Magnetic moments of Na2VTeO6 (R3)

The starting structure is that of Na2TiTeO6 (R3), with Ti replaced by V.

VASP relaxed the atoms and the lattice in PBE+U, with PBE PAW potentials (O, Na_pv, V_pv, Te), a 520 eV cutoff, Gaussian smearing of 0.05 eV, U = 3.25 eV on V d and 4×4×3 k-points along the computed cell's own vectors. r2SCAN was run once at that geometry, with no U, from the same starting spins. The spins are collinear and spin–orbit coupling is left out, so no moment has an orbital part. An atom's moment is the part within a sphere round it, so the atoms' moments needn't add up to the cell's. In a test, such moments on V to Ni lay typically 0.2 to 0.4 μB from measured ordered moments. In a test, a search of spin orders like the one below ended with antiparallel spins for three in four known antiferromagnets, and with parallel ones for seven in eight ferromagnets.

Computing times, on virtual CPUs of a shared Intel Xeon server
Method | k-points | Work | Runs | Total CPU time
PBE+U (VASP) | 4×4×3 | 1 cell of 20 atoms, relaxed | 10 | 2.9 h
r2SCAN (VASP) | 4×4×3 | 1 cell of 20 atoms, fixed geometry | 1 | 48 min
A total includes any relaxation, mostly from another method's geometry, and further runs for band edges, spin states, other properties or references, whose cells and meshes can differ.

The PBE+U formation energy is against the pure elements, each relaxed by the same method but with no U on V. It includes the fitted corrections of Wang et al. (2021) that the Materials Project uses: −0.687 eV for each O and −1.700 eV for each V. In a test on known compounds, such values lay typically 0.05 eV per atom from measured enthalpies, and over 0.18 in one case of ten. It doesn't show whether the crystal is stable against other compounds.

The crystal is trigonal (R3). Its 20-atom cell in extended XYZ format, in Å:
20
Lattice="2.6387 -4.5703 0 -2.6386 -1.5234 -5.3529 5.2773 3.0469 -5.3529" pbc="T T T"
O 1.575 -3.308 -6.472
O 1.625 0.29 -6.472
O -0.561 -1.552 -6.472
O 3.714 0.255 -4.248
O 3.641 -3.344 -4.248
O 5.838 -1.481 -4.248
O 4.214 1.262 -6.472
O 1.625 -2.757 -1.119
O 4.716 -1.552 -6.472
O 1.076 -4.315 -4.248
O 3.641 -0.297 -9.601
O 0.561 -1.481 -4.248
Na 2.639 1.523 -8.467
Na 0 0 -2.2
Na 2.639 -1.523 -3.114
Na 2.639 -1.523 -7.553
V 2.639 1.523 -5.272
V 0 -3.047 -5.272
Te 0 0 -5.432
Te 5.277 0 -5.432

Spin moments in μB, in the same order of atoms:
PBE+U: 0.01 −0.02 0.01 −0.02 −0.02 −0.02 −0.01 0.02 −0.01 0.02 0.02 0.02 0.00 0.00 0.00 0.00 1.00 −1.00 −0.01 0.01
r2SCAN: 0.01 −0.02 0.01 −0.02 −0.02 −0.02 −0.01 0.02 −0.01 0.02 0.02 0.02 0.00 0.00 0.00 0.00 0.95 −0.95 −0.01 0.01

Net spin moment of the 20-atom cell: PBE+U gives 0.00 μB, r2SCAN gives 0.00 μB
Formation energy: PBE+U gives −2.077 eV/atom
Volume: PBE+U gives 12.91 Å³ per atom

In PBE+U the state given has antiparallel spins that cancel, and a gap at the computed k-points. Its spins started with sizes of 3 μB on V. The cell was doubled to hold this order. The crystal was first relaxed from a start with parallel spins, and two other patterns of signs were then tried at that geometry. The lower lay 6 meV per atom of V below the first state, so it was relaxed in its turn and is the one given. The first had parallel spins, with a net moment of 2.00 μB for this cell. So small a difference leaves the true order open. The relaxation kept the symmetry of the atoms and their starting spins. Any distortions of under 0.02 Å were then averaged out.